Relaxed structures: NaCuZrS3

In NaCuZrS3, one Cu atom in 6 was replaced by Mn, Cd or Hg. All runs used one cell of 36 atoms, in which the atoms and the lattice relaxed.

NaCuZrS3 (Cmcm), relaxed in r2SCAN:
{"group": "Cmcm", "cell": {"a": 3.705, "b": 12.96, "c": 9.787}, "sites": [["Cu", "4c", 0, 0.47, 0.75], ["Na", "4c", 0, 0.2501, 0.25], ["S", "4c", 0, 0.0773, 0.75], ["S", "8f", 0, 0.3693, 0.5605], ["Zr", "4a", 0, 0, 0]]}

NaCuZrS3 (Cmcm), relaxed in r2SCAN+rVV10:
{"group": "Cmcm", "cell": {"a": 3.689, "b": 12.787, "c": 9.747}, "sites": [["Cu", "4c", 0, 0.4693, 0.75], ["Na", "4c", 0, 0.2496, 0.25], ["S", "4c", 0, 0.0783, 0.75], ["S", "8f", 0, 0.3671, 0.5602], ["Zr", "4a", 0, 0, 0]]}

Mn substituting for Cu in NaCuZrS3 (Cmcm), 1 in 6, spin-polarized, relaxed in r2SCAN:
{"group": "Amm2", "cell": {"a": 9.841, "b": 11.126, "c": 12.996}, "sites": [["Cu", "2b", 0.5, 0, 0.8042], ["Cu", "4d", 0, 0.1657, 0.3646], ["Cu", "4e", 0.5, 0.1664, 0.3024], ["Mn", "2a", 0, 0, 0.8619], ["Na", "2a", 0, 0, 0.5805], ["Na", "2b", 0.5, 0, 0.0841], ["Na", "4d", 0, 0.1673, 0.0849], ["Na", "4e", 0.5, 0.1651, 0.5836], ["S", "2a", 0, 0, 0.2574], ["S", "2b", 0.5, 0, 0.4101], ["S", "4c", 0.1922, 0, 0.9641], ["S", "4c", 0.3118, 0, 0.7033], ["S", "4d", 0, 0.1693, 0.7551], ["S", "4e", 0.5, 0.1677, 0.9106], ["S", "8f", 0.1893, 0.1671, 0.4645], ["S", "8f", 0.3113, 0.1654, 0.2021], ["Zr", "4c", 0.2494, 0, 0.3347], ["Zr", "8f", 0.2553, 0.1702, 0.8323]]}

Mn substituting for Cu in NaCuZrS3 (Cmcm), 1 in 6, spin-polarized, relaxed in PBEsol:
{"group": "Amm2", "cell": {"a": 9.677, "b": 10.98, "c": 12.895}, "sites": [["Cu", "2b", 0.5, 0, 0.8049], ["Cu", "4d", 0, 0.1659, 0.3633], ["Cu", "4e", 0.5, 0.1662, 0.3032], ["Mn", "2a", 0, 0, 0.8624], ["Na", "2a", 0, 0, 0.5793], ["Na", "2b", 0.5, 0, 0.0846], ["Na", "4d", 0, 0.1681, 0.0831], ["Na", "4e", 0.5, 0.1663, 0.5853], ["S", "2a", 0, 0, 0.2556], ["S", "2b", 0.5, 0, 0.4113], ["S", "4c", 0.1912, 0, 0.965], ["S", "4c", 0.311, 0, 0.7017], ["S", "4d", 0, 0.1669, 0.7554], ["S", "4e", 0.5, 0.1675, 0.9117], ["S", "8f", 0.1897, 0.1669, 0.4655], ["S", "8f", 0.3102, 0.1657, 0.2011], ["Zr", "4c", 0.25, 0, 0.3339], ["Zr", "8f", 0.2519, 0.1683, 0.8326]]}

Mn substituting for Cu in NaCuZrS3 (Cmcm), 1 in 6, spin-polarized, relaxed in r2SCAN+rVV10:
{"group": "Amm2", "cell": {"a": 9.8, "b": 11.068, "c": 12.828}, "sites": [["Cu", "2b", 0.5, 0, 0.8036], ["Cu", "4d", 0, 0.1656, 0.3655], ["Cu", "4e", 0.5, 0.1668, 0.3015], ["Mn", "2a", 0, 0, 0.8627], ["Na", "2a", 0, 0, 0.5805], ["Na", "2b", 0.5, 0, 0.0846], ["Na", "4d", 0, 0.1673, 0.0843], ["Na", "4e", 0.5, 0.165, 0.5841], ["S", "2a", 0, 0, 0.2563], ["S", "2b", 0.5, 0, 0.4108], ["S", "4c", 0.1923, 0, 0.9662], ["S", "4c", 0.3117, 0, 0.7011], ["S", "4d", 0, 0.1692, 0.7543], ["S", "4e", 0.5, 0.1677, 0.9119], ["S", "8f", 0.1896, 0.167, 0.4667], ["S", "8f", 0.3111, 0.1655, 0.1997], ["Zr", "4c", 0.2494, 0, 0.3348], ["Zr", "8f", 0.2554, 0.1704, 0.8321]]}

Mn substituting for Cu in NaCuZrS3 (Cmcm), 1 in 6, spin-polarized, relaxed in HSE06:
{"group": "Amm2", "cell": {"a": 9.831, "b": 11.123, "c": 13.109}, "sites": [["Cu", "2b", 0.5, 0, 0.8032], ["Cu", "4d", 0, 0.1658, 0.3666], ["Cu", "4e", 0.5, 0.166, 0.3011], ["Mn", "2a", 0, 0, 0.8617], ["Na", "2a", 0, 0, 0.5811], ["Na", "2b", 0.5, 0, 0.0835], ["Na", "4d", 0, 0.1672, 0.0864], ["Na", "4e", 0.5, 0.1644, 0.5827], ["S", "2a", 0, 0, 0.2588], ["S", "2b", 0.5, 0, 0.4094], ["S", "4c", 0.1956, 0, 0.9623], ["S", "4c", 0.3086, 0, 0.7048], ["S", "4d", 0, 0.1702, 0.7556], ["S", "4e", 0.5, 0.168, 0.91], ["S", "8f", 0.193, 0.167, 0.4633], ["S", "8f", 0.3081, 0.1653, 0.2031], ["Zr", "4c", 0.2495, 0, 0.3347], ["Zr", "8f", 0.2563, 0.171, 0.8322]]}

Cd substituting for Cu in NaCuZrS3 (Cmcm), 1 in 6, relaxed in r2SCAN:
{"group": "Amm2", "cell": {"a": 9.899, "b": 11.133, "c": 13.069}, "sites": [["Cd", "2a", 0, 0, 0.8639], ["Cu", "2b", 0.5, 0, 0.8027], ["Cu", "4d", 0, 0.1643, 0.3656], ["Cu", "4e", 0.5, 0.1658, 0.3029], ["Na", "2a", 0, 0, 0.5809], ["Na", "2b", 0.5, 0, 0.0851], ["Na", "4d", 0, 0.165, 0.0832], ["Na", "4e", 0.5, 0.1641, 0.5841], ["S", "2a", 0, 0, 0.2581], ["S", "2b", 0.5, 0, 0.4103], ["S", "4c", 0.2046, 0, 0.9676], ["S", "4c", 0.3112, 0, 0.7043], ["S", "4d", 0, 0.1775, 0.7508], ["S", "4e", 0.5, 0.1682, 0.9095], ["S", "8f", 0.1889, 0.1674, 0.464], ["S", "8f", 0.3135, 0.1648, 0.2023], ["Zr", "4c", 0.2486, 0, 0.3357], ["Zr", "8f", 0.2593, 0.1732, 0.8315]]}

Cd substituting for Cu in NaCuZrS3 (Cmcm), 1 in 6, relaxed in PBEsol:
{"group": "Amm2", "cell": {"a": 9.761, "b": 10.987, "c": 13.0}, "sites": [["Cd", "2a", 0, 0, 0.8638], ["Cu", "2b", 0.5, 0, 0.803], ["Cu", "4d", 0, 0.1644, 0.3659], ["Cu", "4e", 0.5, 0.1659, 0.303], ["Na", "2a", 0, 0, 0.5797], ["Na", "2b", 0.5, 0, 0.0868], ["Na", "4d", 0, 0.1644, 0.0809], ["Na", "4e", 0.5, 0.1645, 0.5858], ["S", "2a", 0, 0, 0.2577], ["S", "2b", 0.5, 0, 0.4109], ["S", "4c", 0.2059, 0, 0.9685], ["S", "4c", 0.3104, 0, 0.7031], ["S", "4d", 0, 0.1785, 0.7501], ["S", "4e", 0.5, 0.168, 0.9101], ["S", "8f", 0.1898, 0.1675, 0.4654], ["S", "8f", 0.3126, 0.1644, 0.2012], ["Zr", "4c", 0.2488, 0, 0.3358], ["Zr", "8f", 0.2585, 0.173, 0.8314]]}

Cd substituting for Cu in NaCuZrS3 (Cmcm), 1 in 6, relaxed in r2SCAN+rVV10:
{"group": "Amm2", "cell": {"a": 9.855, "b": 11.086, "c": 12.889}, "sites": [["Cd", "2a", 0, 0, 0.8644], ["Cu", "2b", 0.5, 0, 0.8021], ["Cu", "4d", 0, 0.1645, 0.3665], ["Cu", "4e", 0.5, 0.1659, 0.3022], ["Na", "2a", 0, 0, 0.5809], ["Na", "2b", 0.5, 0, 0.0852], ["Na", "4d", 0, 0.1644, 0.0824], ["Na", "4e", 0.5, 0.1644, 0.5845], ["S", "2a", 0, 0, 0.2572], ["S", "2b", 0.5, 0, 0.4113], ["S", "4c", 0.2048, 0, 0.9698], ["S", "4c", 0.3107, 0, 0.7021], ["S", "4d", 0, 0.1777, 0.7497], ["S", "4e", 0.5, 0.1681, 0.9106], ["S", "8f", 0.1893, 0.1674, 0.4663], ["S", "8f", 0.3132, 0.1648, 0.2001], ["Zr", "4c", 0.2487, 0, 0.3358], ["Zr", "8f", 0.2589, 0.1732, 0.8315]]}

Cd substituting for Cu in NaCuZrS3 (Cmcm), 1 in 6, relaxed in HSE06:
{"group": "Amm2", "cell": {"a": 9.887, "b": 11.123, "c": 13.169}, "sites": [["Cd", "2a", 0, 0, 0.8665], ["Cu", "2b", 0.5, 0, 0.8008], ["Cu", "4d", 0, 0.1646, 0.3669], ["Cu", "4e", 0.5, 0.1654, 0.3012], ["Na", "2a", 0, 0, 0.5817], ["Na", "2b", 0.5, 0, 0.0852], ["Na", "4d", 0, 0.1663, 0.0858], ["Na", "4e", 0.5, 0.1638, 0.5829], ["S", "2a", 0, 0, 0.259], ["S", "2b", 0.5, 0, 0.4094], ["S", "4c", 0.2073, 0, 0.9658], ["S", "4c", 0.3078, 0, 0.705], ["S", "4d", 0, 0.1759, 0.7526], ["S", "4e", 0.5, 0.1681, 0.9082], ["S", "8f", 0.1924, 0.1675, 0.4628], ["S", "8f", 0.31, 0.1648, 0.2032], ["Zr", "4c", 0.2486, 0, 0.3357], ["Zr", "8f", 0.2594, 0.1731, 0.8313]]}

Hg substituting for Cu in NaCuZrS3 (Cmcm), 1 in 6, relaxed in r2SCAN:
{"group": "Amm2", "cell": {"a": 9.903, "b": 11.12, "c": 13.083}, "sites": [["Cu", "2b", 0.5, 0, 0.8004], ["Cu", "4d", 0, 0.1641, 0.3636], ["Cu", "4e", 0.5, 0.1661, 0.3021], ["Hg", "2a", 0, 0, 0.8821], ["Na", "2a", 0, 0, 0.5814], ["Na", "2b", 0.5, 0, 0.0863], ["Na", "4d", 0, 0.1695, 0.0861], ["Na", "4e", 0.5, 0.1649, 0.5825], ["S", "2a", 0, 0, 0.256], ["S", "2b", 0.5, 0, 0.4092], ["S", "4c", 0.2154, 0, 0.9698], ["S", "4c", 0.3105, 0, 0.7027], ["S", "4d", 0, 0.1731, 0.7532], ["S", "4e", 0.5, 0.1677, 0.9079], ["S", "8f", 0.1883, 0.1677, 0.4628], ["S", "8f", 0.3133, 0.165, 0.2017], ["Zr", "4c", 0.2487, 0, 0.335], ["Zr", "8f", 0.2581, 0.1722, 0.8301]]}

Hg substituting for Cu in NaCuZrS3 (Cmcm), 1 in 6, relaxed in PBEsol:
{"group": "Amm2", "cell": {"a": 9.763, "b": 10.973, "c": 13.014}, "sites": [["Cu", "2b", 0.5, 0, 0.8013], ["Cu", "4d", 0, 0.164, 0.3642], ["Cu", "4e", 0.5, 0.166, 0.3027], ["Hg", "2a", 0, 0, 0.8762], ["Na", "2a", 0, 0, 0.5798], ["Na", "2b", 0.5, 0, 0.0882], ["Na", "4d", 0, 0.1671, 0.0824], ["Na", "4e", 0.5, 0.1652, 0.5849], ["S", "2a", 0, 0, 0.256], ["S", "2b", 0.5, 0, 0.4103], ["S", "4c", 0.2142, 0, 0.9708], ["S", "4c", 0.3099, 0, 0.702], ["S", "4d", 0, 0.1757, 0.7513], ["S", "4e", 0.5, 0.1675, 0.909], ["S", "8f", 0.1891, 0.1678, 0.4644], ["S", "8f", 0.3126, 0.1647, 0.2009], ["Zr", "4c", 0.249, 0, 0.3352], ["Zr", "8f", 0.2575, 0.1721, 0.8306]]}

Hg substituting for Cu in NaCuZrS3 (Cmcm), 1 in 6, relaxed in r2SCAN+rVV10:
{"group": "Amm2", "cell": {"a": 9.857, "b": 11.071, "c": 12.904}, "sites": [["Cu", "2b", 0.5, 0, 0.8002], ["Cu", "4d", 0, 0.1642, 0.3646], ["Cu", "4e", 0.5, 0.166, 0.3017], ["Hg", "2a", 0, 0, 0.8802], ["Na", "2a", 0, 0, 0.5812], ["Na", "2b", 0.5, 0, 0.086], ["Na", "4d", 0, 0.1681, 0.0844], ["Na", "4e", 0.5, 0.1651, 0.5833], ["S", "2a", 0, 0, 0.2553], ["S", "2b", 0.5, 0, 0.4106], ["S", "4c", 0.2143, 0, 0.9721], ["S", "4c", 0.3103, 0, 0.7008], ["S", "4d", 0, 0.174, 0.7515], ["S", "4e", 0.5, 0.1677, 0.9092], ["S", "8f", 0.1886, 0.1678, 0.4652], ["S", "8f", 0.3131, 0.165, 0.1997], ["Zr", "4c", 0.2489, 0, 0.3351], ["Zr", "8f", 0.2578, 0.1721, 0.8303]]}

Hg substituting for Cu in NaCuZrS3 (Cmcm), 1 in 6, relaxed in HSE06:
{"group": "Amm2", "cell": {"a": 9.888, "b": 11.109, "c": 13.185}, "sites": [["Cu", "2b", 0.5, 0, 0.7982], ["Cu", "4d", 0, 0.1645, 0.3648], ["Cu", "4e", 0.5, 0.1657, 0.3001], ["Hg", "2a", 0, 0, 0.8868], ["Na", "2a", 0, 0, 0.5822], ["Na", "2b", 0.5, 0, 0.0867], ["Na", "4d", 0, 0.1722, 0.0901], ["Na", "4e", 0.5, 0.1646, 0.5811], ["S", "2a", 0, 0, 0.2568], ["S", "2b", 0.5, 0, 0.4079], ["S", "4c", 0.2186, 0, 0.9674], ["S", "4c", 0.3071, 0, 0.7032], ["S", "4d", 0, 0.1702, 0.7559], ["S", "4e", 0.5, 0.1677, 0.9064], ["S", "8f", 0.1918, 0.1678, 0.4615], ["S", "8f", 0.3097, 0.165, 0.2022], ["Zr", "4c", 0.2488, 0, 0.3348], ["Zr", "8f", 0.2581, 0.172, 0.8298]]}
